TiTaNb2C4 (P4/mmm)

This crystal was built from HfTaNb2C4 (P4/mmm; itself made from NbC by substitution) by replacing Hf by Ti.

Method
We optimised the atoms and lattice with plane-wave PBEsol in Quantum ESPRESSO, keeping the symmetry. For comparison we relaxed it with the machine-learned potential PET-MAD-S 1.6.

Computing times, on virtual CPUs of a shared server
Method | k-points | One run
PBEsol (Quantum ESPRESSO) | 8×8×8 | 96 s on 8 CPUs
PET-MAD-S 1.6 | n/a | under 1 s on 1 CPU
One run is the wall time to compute the 8-atom cell from scratch, at fixed geometry with those k-points, plus any analysis of its bands, orbitals and charges, which differs between methods.

The density of states is a broadened average over interpolated bands, and can be 20% or more from the value at the Fermi level itself. The formation energy's elemental references include diamond-cubic C.

Structure
The crystal is tetragonal (P4/mmm). Its primitive cell in POSCAR format:
TiTaNb2C4
1.0
4.4115 0 0
0 4.4115 0
0 0 4.4136
C Nb Ti Ta
4 2 1 1
Direct
0.5 0 0.5
0.5 0.5 0
0 0.5 0.5
0 0 0
0 0.5 0
0.5 0 0
0 0 0.5
0.5 0.5 0.5

Properties
Formation energy (eV/atom): PBEsol gives −0.750, PET-MAD-S 1.6 gives −0.821
Volume per atom (Å³): PBEsol gives 10.74, PET-MAD-S 1.6 gives 10.97
Bulk modulus (GPa): PET-MAD-S 1.6 gives 245
Density of states at E_F (states/eV per atom): PBEsol gives 0.32

It has no band gap in PBEsol, and the states at the Fermi level are mainly Nb d, C p and Ti d.

Stability
At 0 K, PET-MAD-S 1.6 finds no imaginary vibration in a supercell of 64 atoms.